Relaxed structures: Si2GeO6

One point defect at a time was put into Si2GeO6: O vacancy (site 2 of 3); H interstitial. The perfect cell has 36 atoms. Its lattice was held, and the atoms relaxed.

A neutral O vacancy (site 2 of 3) in Si2GeO6 (C2), 36-atom cell, relaxed in PBEsol (VASP):
35
Lattice="-2.4389 4.2873 5.5109 2.4935 -4.2558 5.5109 9.9696 0.0605 0.05" pbc="T T T"
O 3.302 0.512 2.416
O 8.151 0.535 2.441
O 1.267 -1.096 3.06
O 6.251 -1.126 3.21
Si 2.364 -0.044 3.637
Si 7.24 0.066 3.713
O 8.892 -2.914 4.33
O 1.551 1.184 4.302
O 6.332 1.292 4.278
O 4.255 -3.335 4.619
O 3.3 -0.805 4.723
O 8.207 -0.454 4.926
O 5.749 3.805 4.926
Si 1.338 2.427 5.342
Si 3.932 -2.046 5.544
Si 8.842 -1.818 5.54
Si 6.28 2.381 5.493
O 7.77 2.679 6.05
O 10.331 -1.513 6.136
O 2.776 2.704 6.108
O 5.325 -1.497 6.184
O 0.391 1.867 6.567
O 2.936 -2.566 6.722
O 5.363 1.804 6.704
O 7.938 -2.411 6.762
Ge 8.786 2.097 7.318
Ge 6.347 -2.169 7.42
Ge 11.317 -2.208 7.406
Ge 3.777 2.028 7.391
O 8.239 0.578 7.976
O 3.409 0.455 8.083
O 1.481 -1.225 8.747
O 6.301 -1.05 8.756
Si 7.311 0.132 9.245
Si 2.634 -0.231 9.373

A neutral H interstitial in Si2GeO6 (C2), 36-atom cell, spin-polarized, relaxed in PBEsol (VASP):
37
Lattice="-2.4389 4.2873 5.5109 2.4935 -4.2558 5.5109 9.9696 0.0605 0.05" pbc="T T T"
O 3.268 0.352 2.299
O 8.201 0.572 2.425
O 1.422 -1.336 3.095
O 6.221 -1.038 3.057
Si 2.374 -0.103 3.574
Si 7.234 0.101 3.651
O 9.22 -2.681 4.047
O 1.436 1.116 4.139
O 6.357 1.354 4.223
O 3.925 -3.072 4.286
H 3.448 2.971 4.501
O 3.291 -0.578 4.836
O 8.124 -0.472 4.891
O 0.766 3.568 4.852
O 5.892 3.864 4.952
Si 8.86 -1.838 5.388
Si 1.338 2.153 5.388
Si 3.884 -1.954 5.476
Si 6.404 2.403 5.478
O 2.874 2.453 5.918
O 5.366 -1.676 6.047
O 7.918 2.574 6.037
O 10.252 -1.436 6.128
O 7.935 -2.829 6.283
O 0.501 1.541 6.632
O 2.903 -2.51 6.659
O 5.468 1.842 6.689
Ge 6.492 -2.349 7.273
Ge 11.281 -2.159 7.331
Ge 8.878 1.9 7.322
Ge 3.863 2.032 7.323
O 8.26 0.342 7.862
O 3.34 0.518 7.987
O 1.322 -1.105 8.616
O 6.193 -0.907 9.107
Si 2.36 0 9.192
Si 7.433 0.165 9.259
